Computed properties of CoCuIn (P3m1)

CoCuIn was modelled from AuCuIn (P3m1; itself made from Au by substitution) by replacing Au by Ni, then replacing Ni by Ag, then replacing Ag by Co.

Method
PBE: plane-wave DFT (Quantum ESPRESSO), gave the structure
MACE-MPA-0: machine-learned potential, relaxed for itself
r2SCAN: meta-GGA DFT (VASP), at the PBE geometry

Computing times, on virtual CPUs of a shared server
Method | k-points | One run
PBE (Quantum ESPRESSO) | 9×9×12 | 2.3 min on 4 CPUs
r2SCAN (VASP) | 9×9×12 | not given
MACE-MPA-0 | n/a | under 1 s on 1 CPU
One run is the wall time to compute the 3-atom cell from scratch, at fixed geometry with those k-points, plus any analysis of its bands, orbitals and charges, which differs between methods.

A machine-learned potential finds that this structure, once disturbed, distorts and gains at least 66 meV per atom. The density of states is a broadened average over interpolated bands, and can be 20% or more from the value at the Fermi level itself. The Fermi velocity is from interpolated bands, which at times puts it 10 to 20% too low. Bulk CoCuIn was computed with parallel spins. At its relaxed geometry under PBE, one antiparallel start ends about 70 meV per magnetic atom higher, and no other order was tried.

Structure
The crystal is trigonal (P3m1). Its primitive cell in extended XYZ format, in Å:
3
Lattice="4.2742 0 0 -2.1371 3.7016 0 0 0 2.7888" pbc="T T T"
Cu 2.137 1.234 1.951
In 0 2.468 0.992
Co 0 0 2.634

Properties
Property | PBE | MACE-MPA-0 | r2SCAN
Formation energy (eV/atom) | 0.285 | 0.253 | n/a
Spin moment per atom (μB) | 0.40 | n/a | 0.58
Volume per atom (Å³) | 14.71 | 14.59 | n/a
Bulk modulus (GPa) | n/a | 118 | n/a
Density of states at E_F (states/eV per atom) | 1.00 | n/a | 0.53
Mean Fermi velocity (10⁵ m/s) | 2.7 | n/a | 4.9

It has no band gap in PBE, and the states at the Fermi level are mainly Co d.

Stability
At 0 K, MACE-MPA-0 finds it unstable, with imaginary vibration in a supercell of 48 atoms (down to 82i cm⁻¹). In PBE it is unstable against its elements.